Relaxed structures: Mg5SSeTe3

A uniaxial stress strained Mg5SSeTe3 along [0001]. Positive strain is tensile. Indices refer to the conventional cell of the ordered crystal (R3m). The atoms and the rest of the lattice relaxed, so that the only stress is the imposed one.

Mg5SSeTe3 (R3m), relaxed in PBEsol+D3(BJ) (VASP):
{"group": "R3m", "cell": {"a": 4.306, "c": 53.172}, "sites": [["Mg", "3a", 0, 0, 0.0045], ["Mg", "3a", 0, 0, 0.2043], ["Mg", "3a", 0, 0, 0.3939], ["Mg", "3a", 0, 0, 0.599], ["Mg", "3a", 0, 0, 0.7991], ["S", "3a", 0, 0, 0.0499], ["Se", "3a", 0, 0, 0.2521], ["Te", "3a", 0, 0, 0.4456], ["Te", "3a", 0, 0, 0.6508], ["Te", "3a", 0, 0, 0.8507]]}

Mg5SSeTe3 (R3m), relaxed in LDA (CP2K):
{"group": "R3m", "cell": {"a": 4.348, "c": 53.658}, "sites": [["Mg", "3a", 0, 0, 0.2008], ["Mg", "3a", 0, 0, 0.4008], ["Mg", "3a", 0, 0, 0.6057], ["Mg", "3a", 0, 0, 0.7959], ["Mg", "3a", 0, 0, 0.9959], ["S", "3a", 0, 0, 0.9505], ["Se", "3a", 0, 0, 0.7482], ["Te", "3a", 0, 0, 0.1492], ["Te", "3a", 0, 0, 0.3491], ["Te", "3a", 0, 0, 0.5539]]}

Mg5SSeTe3 (R3m), -1.6% uniaxial strain along [0001], relaxed in r2SCAN (our DFT code):
{"group": "R3m", "cell": {"a": 4.398, "c": 53.066}, "sites": [["Mg", "3a", 0, 0, 0.2011], ["Mg", "3a", 0, 0, 0.4012], ["Mg", "3a", 0, 0, 0.606], ["Mg", "3a", 0, 0, 0.7961], ["Mg", "3a", 0, 0, 0.996], ["S", "3a", 0, 0, 0.9502], ["Se", "3a", 0, 0, 0.7478], ["Te", "3a", 0, 0, 0.1488], ["Te", "3a", 0, 0, 0.3489], ["Te", "3a", 0, 0, 0.5537]]}

Mg5SSeTe3 (R3m), -1.6% uniaxial strain along [0001], relaxed in PBEsol (our DFT code):
{"group": "R3m", "cell": {"a": 4.381, "c": 52.904}, "sites": [["Mg", "3a", 0, 0, 0.2012], ["Mg", "3a", 0, 0, 0.4012], ["Mg", "3a", 0, 0, 0.6062], ["Mg", "3a", 0, 0, 0.796], ["Mg", "3a", 0, 0, 0.9959], ["S", "3a", 0, 0, 0.95], ["Se", "3a", 0, 0, 0.7477], ["Te", "3a", 0, 0, 0.1489], ["Te", "3a", 0, 0, 0.3489], ["Te", "3a", 0, 0, 0.5539]]}

Mg5SSeTe3 (R3m), -1.6% uniaxial strain along [0001], relaxed in LDA (CP2K):
{"group": "R3m", "cell": {"a": 4.37, "c": 52.793}, "sites": [["Mg", "3a", 0, 0, 0.004], ["Mg", "3a", 0, 0, 0.204], ["Mg", "3a", 0, 0, 0.3938], ["Mg", "3a", 0, 0, 0.5987], ["Mg", "3a", 0, 0, 0.7987], ["S", "3a", 0, 0, 0.0499], ["Se", "3a", 0, 0, 0.2523], ["Te", "3a", 0, 0, 0.4462], ["Te", "3a", 0, 0, 0.6512], ["Te", "3a", 0, 0, 0.8511]]}

Mg5SSeTe3 (R3m), -0.8% uniaxial strain along [0001], relaxed in r2SCAN (our DFT code):
{"group": "R3m", "cell": {"a": 4.387, "c": 53.497}, "sites": [["Mg", "3a", 0, 0, 0.201], ["Mg", "3a", 0, 0, 0.4011], ["Mg", "3a", 0, 0, 0.6058], ["Mg", "3a", 0, 0, 0.796], ["Mg", "3a", 0, 0, 0.9959], ["S", "3a", 0, 0, 0.9504], ["Se", "3a", 0, 0, 0.748], ["Te", "3a", 0, 0, 0.149], ["Te", "3a", 0, 0, 0.349], ["Te", "3a", 0, 0, 0.5538]]}

Mg5SSeTe3 (R3m), -0.8% uniaxial strain along [0001], relaxed in PBEsol (our DFT code):
{"group": "R3m", "cell": {"a": 4.37, "c": 53.335}, "sites": [["Mg", "3a", 0, 0, 0.2011], ["Mg", "3a", 0, 0, 0.4011], ["Mg", "3a", 0, 0, 0.606], ["Mg", "3a", 0, 0, 0.7959], ["Mg", "3a", 0, 0, 0.9958], ["S", "3a", 0, 0, 0.9502], ["Se", "3a", 0, 0, 0.7479], ["Te", "3a", 0, 0, 0.1491], ["Te", "3a", 0, 0, 0.349], ["Te", "3a", 0, 0, 0.554]]}

Mg5SSeTe3 (R3m), -0.8% uniaxial strain along [0001], relaxed in LDA (CP2K):
{"group": "R3m", "cell": {"a": 4.359, "c": 53.223}, "sites": [["Mg", "3a", 0, 0, 0.004], ["Mg", "3a", 0, 0, 0.204], ["Mg", "3a", 0, 0, 0.3943], ["Mg", "3a", 0, 0, 0.5987], ["Mg", "3a", 0, 0, 0.7992], ["S", "3a", 0, 0, 0.0497], ["Se", "3a", 0, 0, 0.2519], ["Te", "3a", 0, 0, 0.4463], ["Te", "3a", 0, 0, 0.6509], ["Te", "3a", 0, 0, 0.8511]]}

Mg5SSeTe3 (R3m), +0.8% uniaxial strain along [0001], relaxed in r2SCAN (our DFT code):
{"group": "R3m", "cell": {"a": 4.368, "c": 54.36}, "sites": [["Mg", "3a", 0, 0, 0.2007], ["Mg", "3a", 0, 0, 0.4008], ["Mg", "3a", 0, 0, 0.6055], ["Mg", "3a", 0, 0, 0.7958], ["Mg", "3a", 0, 0, 0.9957], ["S", "3a", 0, 0, 0.9506], ["Se", "3a", 0, 0, 0.7483], ["Te", "3a", 0, 0, 0.1492], ["Te", "3a", 0, 0, 0.3492], ["Te", "3a", 0, 0, 0.554]]}

Mg5SSeTe3 (R3m), +0.8% uniaxial strain along [0001], relaxed in PBEsol (our DFT code):
{"group": "R3m", "cell": {"a": 4.349, "c": 54.195}, "sites": [["Mg", "3a", 0, 0, 0.2008], ["Mg", "3a", 0, 0, 0.4007], ["Mg", "3a", 0, 0, 0.6057], ["Mg", "3a", 0, 0, 0.7958], ["Mg", "3a", 0, 0, 0.9956], ["S", "3a", 0, 0, 0.9505], ["Se", "3a", 0, 0, 0.7482], ["Te", "3a", 0, 0, 0.1493], ["Te", "3a", 0, 0, 0.3492], ["Te", "3a", 0, 0, 0.5542]]}

Mg5SSeTe3 (R3m), +0.8% uniaxial strain along [0001], relaxed in LDA (CP2K):
{"group": "R3m", "cell": {"a": 4.339, "c": 54.081}, "sites": [["Mg", "3a", 0, 0, 0.0042], ["Mg", "3a", 0, 0, 0.2042], ["Mg", "3a", 0, 0, 0.3945], ["Mg", "3a", 0, 0, 0.5992], ["Mg", "3a", 0, 0, 0.7993], ["S", "3a", 0, 0, 0.0494], ["Se", "3a", 0, 0, 0.2517], ["Te", "3a", 0, 0, 0.446], ["Te", "3a", 0, 0, 0.6508], ["Te", "3a", 0, 0, 0.8508]]}

Mg5SSeTe3 (R3m), +1.6% uniaxial strain along [0001], relaxed in r2SCAN (our DFT code):
{"group": "R3m", "cell": {"a": 4.358, "c": 54.791}, "sites": [["Mg", "3a", 0, 0, 0.0043], ["Mg", "3a", 0, 0, 0.2043], ["Mg", "3a", 0, 0, 0.3946], ["Mg", "3a", 0, 0, 0.5994], ["Mg", "3a", 0, 0, 0.7994], ["S", "3a", 0, 0, 0.0492], ["Se", "3a", 0, 0, 0.2516], ["Te", "3a", 0, 0, 0.4459], ["Te", "3a", 0, 0, 0.6507], ["Te", "3a", 0, 0, 0.8507]]}

Mg5SSeTe3 (R3m), +1.6% uniaxial strain along [0001], relaxed in PBEsol (our DFT code):
{"group": "R3m", "cell": {"a": 4.339, "c": 54.625}, "sites": [["Mg", "3a", 0, 0, 0.0045], ["Mg", "3a", 0, 0, 0.2043], ["Mg", "3a", 0, 0, 0.3945], ["Mg", "3a", 0, 0, 0.5994], ["Mg", "3a", 0, 0, 0.7993], ["S", "3a", 0, 0, 0.0494], ["Se", "3a", 0, 0, 0.2517], ["Te", "3a", 0, 0, 0.4457], ["Te", "3a", 0, 0, 0.6507], ["Te", "3a", 0, 0, 0.8506]]}

Mg5SSeTe3 (R3m), +1.6% uniaxial strain along [0001], relaxed in PBEsol+D3(BJ) (VASP):
{"group": "R3m", "cell": {"a": 4.285, "c": 54.023}, "sites": [["Mg", "3a", 0, 0, 0.2006], ["Mg", "3a", 0, 0, 0.4006], ["Mg", "3a", 0, 0, 0.6057], ["Mg", "3a", 0, 0, 0.7955], ["Mg", "3a", 0, 0, 0.9953], ["S", "3a", 0, 0, 0.9504], ["Se", "3a", 0, 0, 0.7482], ["Te", "3a", 0, 0, 0.1495], ["Te", "3a", 0, 0, 0.3495], ["Te", "3a", 0, 0, 0.5546]]}

Mg5SSeTe3 (R3m), +1.6% uniaxial strain along [0001], relaxed in LDA (CP2K):
{"group": "R3m", "cell": {"a": 4.331, "c": 54.51}, "sites": [["Mg", "3a", 0, 0, 0.0043], ["Mg", "3a", 0, 0, 0.2042], ["Mg", "3a", 0, 0, 0.3945], ["Mg", "3a", 0, 0, 0.5994], ["Mg", "3a", 0, 0, 0.7993], ["S", "3a", 0, 0, 0.0493], ["Se", "3a", 0, 0, 0.2516], ["Te", "3a", 0, 0, 0.4459], ["Te", "3a", 0, 0, 0.6508], ["Te", "3a", 0, 0, 0.8507]]}

Mg5SSeTe3 (R3m), +1.6% uniaxial strain along [0001], other dimensions held, relaxed in r2SCAN (our DFT code):
{"group": "R3m", "cell": {"a": 4.377, "c": 54.791}, "sites": [["Mg", "3a", 0, 0, 0.2007], ["Mg", "3a", 0, 0, 0.4007], ["Mg", "3a", 0, 0, 0.6054], ["Mg", "3a", 0, 0, 0.7958], ["Mg", "3a", 0, 0, 0.9957], ["S", "3a", 0, 0, 0.9508], ["Se", "3a", 0, 0, 0.7484], ["Te", "3a", 0, 0, 0.1493], ["Te", "3a", 0, 0, 0.3492], ["Te", "3a", 0, 0, 0.554]]}

Mg5SSeTe3 (R3m), +1.6% uniaxial strain along [0001], other dimensions held, relaxed in PBEsol (our DFT code):
{"group": "R3m", "cell": {"a": 4.36, "c": 54.625}, "sites": [["Mg", "3a", 0, 0, 0.0044], ["Mg", "3a", 0, 0, 0.2043], ["Mg", "3a", 0, 0, 0.3944], ["Mg", "3a", 0, 0, 0.5994], ["Mg", "3a", 0, 0, 0.7993], ["S", "3a", 0, 0, 0.0494], ["Se", "3a", 0, 0, 0.2517], ["Te", "3a", 0, 0, 0.4458], ["Te", "3a", 0, 0, 0.6507], ["Te", "3a", 0, 0, 0.8506]]}

Mg5SSeTe3 (R3m), +1.6% uniaxial strain along [0001], other dimensions held, relaxed in LDA (CP2K):
{"group": "R3m", "cell": {"a": 4.348, "c": 54.51}, "sites": [["Mg", "3a", 0, 0, 0.0042], ["Mg", "3a", 0, 0, 0.2042], ["Mg", "3a", 0, 0, 0.3945], ["Mg", "3a", 0, 0, 0.5993], ["Mg", "3a", 0, 0, 0.7993], ["S", "3a", 0, 0, 0.0493], ["Se", "3a", 0, 0, 0.2516], ["Te", "3a", 0, 0, 0.446], ["Te", "3a", 0, 0, 0.6508], ["Te", "3a", 0, 0, 0.8507]]}
